Crystal record: MgPb3Se2Te2 (P3m1)

MgPb3Se2Te2 was built from MgCd3Se2Te2 (P3m1; itself made from CdTe by substitution) by replacing Cd by Pb.

Method
We optimised the atoms and lattice with plane-wave PBEsol in GPAW, keeping the symmetry. We then ran the hybrid HSE06 (VASP) on the result.

Computing times, on virtual CPUs of a shared server
Method | k-points | One run
PBEsol (GPAW) | 7×7×1 | 3.4 min on 8 CPUs
GLLB-SC (GPAW) | 7×7×1 | 8.6 min on 2 CPUs
HSE06 (VASP) | 4×4×1 | not given
One run is the wall time to compute the 16-atom cell from scratch, at fixed geometry with those k-points, plus any analysis of its bands, orbitals and charges, which differs between methods.

An atom moved by 0.9 Å as the cell relaxed, so its bonds may not be those that it was built with. A machine-learned potential finds that this structure, once disturbed, distorts and gains at least 77 meV per atom. The HSE06 k-mesh misses a band edge, which was reached by a step of 0.33 eV along the PBEsol bands. Spin-orbit coupling is left out of the properties listed below, though the crystal holds Pb and Te.

Structure
The crystal is trigonal (P3m1). Its primitive cell in POSCAR format:
MgPb3Se2Te2
1.0
4.4474 0 0
-2.2237 3.8516 0
0 0 35.0709
Mg Se Pb Te
2 4 6 4
Direct
0.3333 0.6667 0.754
0.6667 0.3333 0.8609
0.6667 0.3333 0.2184
0.3333 0.6667 0.3438
0.6667 0.3333 0.4694
0.6667 0.3333 0.7365
0.3333 0.6667 0.988
0.6667 0.3333 0.1291
0.3333 0.6667 0.2556
0.6667 0.3333 0.3811
0.3333 0.6667 0.5066
0.6667 0.3333 0.6459
0.3333 0.6667 0.083
0.3333 0.6667 0.5994
0.3333 0.6667 0.8355
0.6667 0.3333 0.9427

Properties
Property | PBEsol | HSE06
Band gap (eV) | 0.70 | 1.14
Formation energy (eV/atom) | −0.393 | n/a
Volume per atom (Å³) | 37.55 | n/a

In PBEsol the gap is indirect; the valence edge is mainly Se p and Te p. GLLB-SC in the program GPAW disagrees on the band gap, giving 1.60 eV. Local-orbital PBEsol in the program CP2K has no result, as its relaxation didn't settle in 14 steps.

Stability
At 0 K, the machine-learned potential PET-OMat-S finds a vibration that is very soft or unstable.